Relaxed structures: AgGa7

In AgGa7, every Ag atom was replaced by Cu, Zn, Au or Hg. Each began in the structure of AgGa7, and the atoms and the lattice relaxed within its symmetry.

AgGa7 (Fm-3m), relaxed in LDA (GPAW):
{"group": "Fm-3m", "cell": {"a": 8.145}, "sites": [["Ag", "4a", 0, 0, 0], ["Ga", "4b", 0, 0, 0.5], ["Ga", "24d", 0, 0.25, 0.25]]}

AgGa7 (Fm-3m), relaxed in HSE12 (our DFT code):
{"group": "Fm-3m", "cell": {"a": 8.331}, "sites": [["Ag", "4a", 0, 0, 0], ["Ga", "4b", 0, 0, 0.5], ["Ga", "24d", 0, 0.25, 0.25]]}

CuGa7 (Fm-3m), unstable to distortion according to a learned potential, relaxed in LDA (GPAW):
{"group": "Fm-3m", "cell": {"a": 8.011}, "sites": [["Cu", "4a", 0, 0, 0], ["Ga", "4b", 0, 0, 0.5], ["Ga", "24d", 0, 0.25, 0.25]]}

CuGa7 (Fm-3m), unstable to distortion according to a learned potential, relaxed in r2SCAN (our DFT code):
{"group": "Fm-3m", "cell": {"a": 8.096}, "sites": [["Cu", "4a", 0, 0, 0], ["Ga", "4b", 0, 0, 0.5], ["Ga", "24d", 0, 0.25, 0.25]]}

CuGa7 (Fm-3m), unstable to distortion according to a learned potential, relaxed in HSE06 (our DFT code):
{"group": "Fm-3m", "cell": {"a": 8.195}, "sites": [["Cu", "4a", 0, 0, 0], ["Ga", "4b", 0, 0, 0.5], ["Ga", "24d", 0, 0.25, 0.25]]}

CuGa7 (Fm-3m), unstable to distortion according to a learned potential, relaxed in HSE12 (our DFT code):
{"group": "Fm-3m", "cell": {"a": 8.183}, "sites": [["Cu", "4a", 0, 0, 0], ["Ga", "4b", 0, 0, 0.5], ["Ga", "24d", 0, 0.25, 0.25]]}

ZnGa7 (Fm-3m), unstable to distortion according to a learned potential, relaxed in LDA (GPAW):
{"group": "Fm-3m", "cell": {"a": 8.124}, "sites": [["Ga", "4b", 0, 0, 0.5], ["Ga", "24d", 0, 0.25, 0.25], ["Zn", "4a", 0, 0, 0]]}

ZnGa7 (Fm-3m), unstable to distortion according to a learned potential, relaxed in r2SCAN (our DFT code):
{"group": "Fm-3m", "cell": {"a": 8.219}, "sites": [["Ga", "4b", 0, 0, 0.5], ["Ga", "24d", 0, 0.25, 0.25], ["Zn", "4a", 0, 0, 0]]}

ZnGa7 (Fm-3m), unstable to distortion according to a learned potential, relaxed in HSE06 (our DFT code):
{"group": "Fm-3m", "cell": {"a": 8.331}, "sites": [["Ga", "4b", 0, 0, 0.5], ["Ga", "24d", 0, 0.25, 0.25], ["Zn", "4a", 0, 0, 0]]}

ZnGa7 (Fm-3m), unstable to distortion according to a learned potential, relaxed in HSE12 (our DFT code):
{"group": "Fm-3m", "cell": {"a": 8.315}, "sites": [["Ga", "4b", 0, 0, 0.5], ["Ga", "24d", 0, 0.25, 0.25], ["Zn", "4a", 0, 0, 0]]}

AuGa7 (Fm-3m), unstable to distortion according to a learned potential, relaxed in LDA (GPAW):
{"group": "Fm-3m", "cell": {"a": 8.158}, "sites": [["Au", "4a", 0, 0, 0], ["Ga", "4b", 0, 0, 0.5], ["Ga", "24d", 0, 0.25, 0.25]]}

AuGa7 (Fm-3m), unstable to distortion according to a learned potential, relaxed in r2SCAN (our DFT code):
{"group": "Fm-3m", "cell": {"a": 8.254}, "sites": [["Au", "4a", 0, 0, 0], ["Ga", "4b", 0, 0, 0.5], ["Ga", "24d", 0, 0.25, 0.25]]}

AuGa7 (Fm-3m), unstable to distortion according to a learned potential, relaxed in HSE06 (our DFT code):
{"group": "Fm-3m", "cell": {"a": 8.329}, "sites": [["Au", "4a", 0, 0, 0], ["Ga", "4b", 0, 0, 0.5], ["Ga", "24d", 0, 0.25, 0.25]]}

AuGa7 (Fm-3m), unstable to distortion according to a learned potential, relaxed in HSE12 (our DFT code):
{"group": "Fm-3m", "cell": {"a": 8.314}, "sites": [["Au", "4a", 0, 0, 0], ["Ga", "4b", 0, 0, 0.5], ["Ga", "24d", 0, 0.25, 0.25]]}

HgGa7 (Fm-3m), unstable to distortion according to a learned potential, relaxed in LDA (GPAW):
{"group": "Fm-3m", "cell": {"a": 8.307}, "sites": [["Ga", "4b", 0, 0, 0.5], ["Ga", "24d", 0, 0.25, 0.25], ["Hg", "4a", 0, 0, 0]]}

HgGa7 (Fm-3m), unstable to distortion according to a learned potential, relaxed in r2SCAN (our DFT code):
{"group": "Fm-3m", "cell": {"a": 8.432}, "sites": [["Ga", "4b", 0, 0, 0.5], ["Ga", "24d", 0, 0.25, 0.25], ["Hg", "4a", 0, 0, 0]]}

HgGa7 (Fm-3m), unstable to distortion according to a learned potential, relaxed in HSE06 (our DFT code):
{"group": "Fm-3m", "cell": {"a": 8.518}, "sites": [["Ga", "4b", 0, 0, 0.5], ["Ga", "24d", 0, 0.25, 0.25], ["Hg", "4a", 0, 0, 0]]}

HgGa7 (Fm-3m), unstable to distortion according to a learned potential, relaxed in HSE12 (our DFT code):
{"group": "Fm-3m", "cell": {"a": 8.506}, "sites": [["Ga", "4b", 0, 0, 0.5], ["Ga", "24d", 0, 0.25, 0.25], ["Hg", "4a", 0, 0, 0]]}

CuGa7 (Fm-3m), held on the lattice of AgGa7, relaxed in PBEsol (our DFT code):
{"group": "Fm-3m", "cell": {"a": 8.227}, "sites": [["Cu", "4a", 0, 0, 0], ["Ga", "4b", 0, 0, 0.5], ["Ga", "24d", 0, 0.25, 0.25]]}

CuGa7 (Fm-3m), held on the lattice of AgGa7, relaxed in LDA (GPAW):
{"group": "Fm-3m", "cell": {"a": 8.145}, "sites": [["Cu", "4a", 0, 0, 0], ["Ga", "4b", 0, 0, 0.5], ["Ga", "24d", 0, 0.25, 0.25]]}

CuGa7 (Fm-3m), held on the lattice of AgGa7, relaxed in r2SCAN (our DFT code):
{"group": "Fm-3m", "cell": {"a": 8.263}, "sites": [["Cu", "4a", 0, 0, 0], ["Ga", "4b", 0, 0, 0.5], ["Ga", "24d", 0, 0.25, 0.25]]}

CuGa7 (Fm-3m), held on the lattice of AgGa7, relaxed in HSE06 (our DFT code):
{"group": "Fm-3m", "cell": {"a": 8.343}, "sites": [["Cu", "4a", 0, 0, 0], ["Ga", "4b", 0, 0, 0.5], ["Ga", "24d", 0, 0.25, 0.25]]}

CuGa7 (Fm-3m), held on the lattice of AgGa7, relaxed in HSE12 (our DFT code):
{"group": "Fm-3m", "cell": {"a": 8.331}, "sites": [["Cu", "4a", 0, 0, 0], ["Ga", "4b", 0, 0, 0.5], ["Ga", "24d", 0, 0.25, 0.25]]}
